Crystal record: Ru2Ni (P63/mmc)

The starting structure is that of Ru (P6_3/mmc), with 1/3 of the Ru replaced by Ni in one ordered arrangement.

The geometry is from PBEsol (VASP, 450 eV cutoff) under symmetry constraints. Values from the machine-learned potential SevenNet-l3i5 follow a separate relaxation.

Computing times, on virtual CPUs of a shared server
Method | k-points | One run
PBEsol (VASP) | 15×15×3 | 56 s on 1 CPU
r2SCAN (VASP) | 15×15×3 | 3.4 min on 2 CPUs
SevenNet-l3i5 | n/a | under 1 s on 1 CPU
One run is the wall time to compute the 6-atom cell from scratch, at fixed geometry with those k-points, plus any analysis of its bands, orbitals and charges, which differs between methods.

The properties listed below are for a state with no moment on Ni. The plasma energy is the unscreened one, from the bands' slopes on the Fermi surface, which was sampled on a fine grid of its own, and not on the k-mesh. It is not the plasmon's energy, which is shifted by transitions between bands. Among metals that have been measured, Drude fits to optical data mostly come within 10% of such values for simple and noble metals. They are up to about 40% lower for transition metals and their compounds, and lower still for strongly correlated ones. The mean over directions is a root mean square. The product ρλ of resistivity and mean free path follows from the Fermi surface alone, which was sampled on a fine grid of its own, and not on the k-mesh. It assumes one mean free path λ for all electrons, and gives neither ρ nor λ by itself. The smaller it is, the less resistivity a thin film's or wire's surfaces add. As a guide to real films it is rough: among metals that have been measured, fits to resistivity against thickness match it for some, and are larger for most, at times tenfold. The mean over directions is a harmonic one.

The crystal is hexagonal (P63/mmc). Its primitive cell in extended XYZ format, in Å:
6
Lattice="2.655 0 0 -1.3275 2.2993 0 0 0 12.2973" pbc="T T T"
Ni 0 1.533 9.223
Ni 1.328 0.766 3.074
Ru 1.328 0.766 11.262
Ru 0 1.533 1.036
Ru 0 1.533 5.113
Ru 1.328 0.766 7.184

Property | Method and value
Formation energy (eV/atom) | PBEsol gives 0.092, SevenNet-l3i5 gives 0.149
Volume per atom (Å³) | PBEsol gives 12.51, SevenNet-l3i5 gives 13.36
Drude plasma energy (mean over directions), in eV | PBEsol gives 6.63
Resistivity times mean free path, ρλ (mean over directions), in 10⁻¹⁶ Ω m² | PBEsol gives 5.47

It has no band gap in PBEsol, and the states at the Fermi level are mainly Ru d and Ni d.

At 0 K, PBEsol in the program Quantum ESPRESSO finds no imaginary vibration at the zone centre. In PBEsol it is unstable against its elements.